Magnetic moments of CuCoMnO4 (Cmcm)

The starting structure is that of CuMnVO4 (Cmcm), with V replaced by Co.

VASP relaxed the atoms and the lattice in PBE+U, with PBE PAW potentials (O, Mn_pv, Co, Cu), a 520 eV cutoff, Gaussian smearing of 0.05 eV, U = 3.9 eV on Mn d, U = 3.32 eV on Co d and 5×5×4 k-points along the computed cell's own vectors. r2SCAN was run once at that geometry, with no U, from the same starting spins. The spins are collinear and spin–orbit coupling is left out, so no moment has an orbital part. An atom's moment is the part within a sphere round it, so the atoms' moments needn't add up to the cell's. In a test, such moments on V to Ni lay typically 0.2 to 0.4 μB from measured ordered moments. In a test, a search of spin orders like the one below ended with antiparallel spins for three in four known antiferromagnets, and with parallel ones for seven in eight ferromagnets.

Computing times, on virtual CPUs of a shared Intel Xeon server
Method | k-points | Work | Runs | Total CPU time
PBE+U (VASP) | 5×5×4 | 1 cell of 14 atoms, relaxed | 28 | 8.9 h
r2SCAN (VASP) | 5×5×4 | 1 cell of 14 atoms, fixed geometry | 1 | 27 min
A total includes any relaxation, mostly from another method's geometry, and further runs for band edges, spin states, other properties or references, whose cells and meshes can differ.

In a metal, r2SCAN tends to overstate moments. The PBE+U formation energy is against the pure elements, each relaxed by the same method but with no U on Mn or Co. It includes the fitted corrections of Wang et al. (2021) that the Materials Project uses: −0.687 eV for each O, −1.668 eV for each Mn and −1.638 eV for each Co. In a test on known compounds, such values lay typically 0.05 eV per atom from measured enthalpies, and over 0.18 in one case of ten. It doesn't show whether the crystal is stable against other compounds.

The crystal is orthorhombic, Cmcm (No. 63), with a = 5.610 Å, b = 8.657 Å, c = 6.251 Å. These and the sites are of the conventional cell, and the computed one has 14 atoms.

Element | Site | Position | Spin moment in PBE+U (μB) | Spin moment in r2SCAN (μB)
O | 8f | 0, 0.2215, 0.0054 | 0.34 | 0.32
O | 8g | 0.2419, 0.0067, 3/4 | 0.26 | 0.22
Mn | 4a | 0, 0, 0 | −3.69 | −3.41
Co | 4c | 0, 0.3332, 1/4 | 2.87 | 2.80
Cu | 4c | 0, 0.6537, 1/4 | 0.54 | 0.48

Property | Method and value
Net spin moment of the 14-atom cell | PBE+U gives 2.00 μB, r2SCAN gives 2.00 μB
Formation energy | PBE+U gives −1.332 eV/atom
Volume | PBE+U gives 10.84 Å³ per atom

In PBE+U the state given has antiparallel spins that don't cancel, and no gap or one of under 0.1 eV. Its spins started with sizes of 5 μB on Mn, 4 μB on Co and 1 μB on Cu. The crystal was first relaxed from a start with parallel spins, and two other patterns of signs were then tried at that geometry. The lower lay 19 meV per atom of Co, Cu or Mn below the first state, so it was relaxed in its turn and is the one given. The first had antiparallel spins that don't cancel, with a net moment of 10.00 μB for this cell. An order that wasn't tried may lie lower. The relaxation kept the symmetry of the atoms and their starting spins. Any distortions of under 0.02 Å were then averaged out.